Relaxed structures: Ca2NCl

Films of Ca2NCl with (11-20) faces were cut to different thicknesses. Each has the bulk's composition, and bare surfaces. Indices refer to the conventional cell of the ordered crystal (R-3m). The in-plane lattice was held at the bulk's, and all atoms relaxed.

The (11-20) surface of Ca2NCl (R-3m), 5.4 Å film, relaxed in PBEsol:
12
Lattice="6.8525 0.0001 0 -1.9057 5.9619 0 0 0 16.6184" pbc="T T F"
Cl -0.953 2.981 6.332
Ca 1.766 1.407 6.592
Ca 3.18 4.555 6.592
N 3.426 0 6.765
Cl 0 0 8.309
Ca 4.373 1.469 8.309
N 2.473 2.981 8.309
Ca 0.574 4.493 8.309
N 3.426 0 9.853
Ca 1.766 1.407 10.026
Ca 3.18 4.555 10.026
Cl -0.953 2.981 10.286

The (11-20) surface of Ca2NCl (R-3m), 7.2 Å film, relaxed in PBEsol:
16
Lattice="6.8525 0.0001 0 -1.9057 5.9619 0 0 0 18.4276" pbc="T T F"
Cl -0.953 2.981 6.369
Ca 1.735 1.409 6.576
Ca 3.212 4.553 6.576
N 3.426 0 6.887
N 2.473 2.981 8.073
Cl 0 0 8.223
Ca 4.306 1.487 8.287
Ca 0.641 4.475 8.287
Ca 1.594 1.494 10.141
Ca 3.353 4.468 10.141
Cl -0.953 2.981 10.205
N 3.426 0 10.355
N 2.473 2.981 11.541
Ca 4.165 1.572 11.852
Ca 0.782 4.39 11.852
Cl 0 0 12.059

The (11-20) surface of Ca2NCl (R-3m), 9.0 Å film, relaxed in PBEsol:
20
Lattice="6.8525 0.0001 0 -1.9057 5.9619 0 0 0 20.2368" pbc="T T F"
Cl -0.953 2.981 6.35
Ca 1.732 1.42 6.601
Ca 3.215 4.542 6.601
N 3.426 0 6.8
N 2.473 2.981 8.215
Cl 0 0 8.28
Ca 4.337 1.426 8.28
Ca 0.61 4.536 8.28
N 3.426 0 10.118
Ca 1.702 1.577 10.118
Cl -0.953 2.981 10.118
Ca 3.245 4.385 10.118
Cl 0 0 11.957
Ca 4.337 1.426 11.956
N 2.473 2.981 12.022
Ca 0.61 4.536 11.956
N 3.426 0 13.437
Ca 1.732 1.42 13.636
Ca 3.215 4.542 13.636
Cl -0.953 2.981 13.887

The (11-20) surface of Ca2NCl (R-3m), 10.9 Å film, relaxed in PBEsol:
24
Lattice="6.8525 0.0001 0 -1.9057 5.9619 0 0 0 22.046" pbc="T T F"
Cl -0.953 2.981 6.362
Ca 1.738 1.417 6.592
Ca 3.208 4.545 6.592
N 3.426 0 6.849
Cl 0 0 8.239
N 2.473 2.981 8.165
Ca 4.336 1.444 8.296
Ca 0.611 4.518 8.296
Ca 1.661 1.591 10.107
Ca 3.286 4.37 10.107
N 3.426 0 10.225
Cl -0.953 2.981 10.176
N 2.473 2.981 11.821
Cl 0 0 11.87
Ca 4.239 1.39 11.939
Ca 0.708 4.572 11.939
Ca 1.564 1.537 13.75
Cl -0.953 2.981 13.807
Ca 3.383 4.425 13.75
N 3.426 0 13.881
N 2.473 2.981 15.197
Ca 4.161 1.564 15.454
Ca 0.785 4.398 15.454
Cl 0 0 15.684
